Relaxed structures: TiCoNiAl

The amount of W in TiCoNiAl was varied, by putting it in place of one Ti atom in cells of 32 and 16 atoms. In each cell the atoms and the lattice relaxed.

W substituting for Ti in TiCoNiAl (P4mm), 12.5% W, relaxed in PBE (Quantum ESPRESSO) (doubtful):
{"group": "I4mm", "cell": {"a": 7.997, "c": 12.626}, "sites": [["Al", "2a", 0, 0, 0.3806], ["Al", "2a", 0, 0, 0.8725], ["Al", "4b", 0, 0.5, 0.376], ["Al", "8c", 0.2499, 0.2499, 0.8767], ["Co", "8d", 0, 0.2503, 0.9914], ["Co", "8d", 0, 0.2516, 0.499], ["Ni", "8d", 0, 0.2487, 0.2624], ["Ni", "8d", 0, 0.2517, 0.754], ["Ti", "2a", 0, 0, 0.6193], ["Ti", "4b", 0, 0.5, 0.1187], ["Ti", "8c", 0.2398, 0.2398, 0.1207], ["W", "2a", 0, 0, 0.1214]]}

W substituting for Ti in TiCoNiAl (P4mm), 25% W, relaxed in PBE (Quantum ESPRESSO):
{"group": "I4mm", "cell": {"a": 5.533, "c": 13.138}, "sites": [["Al", "2a", 0, 0, 0.1271], ["Al", "2a", 0, 0, 0.6277], ["Al", "4b", 0, 0.5, 0.1281], ["Co", "8c", 0.2498, 0.2498, 0.2425], ["Ni", "8c", 0.2489, 0.2489, 0.5099], ["Ti", "2a", 0, 0, 0.8663], ["Ti", "4b", 0, 0.5, 0.3717], ["W", "2a", 0, 0, 0.3695]]}
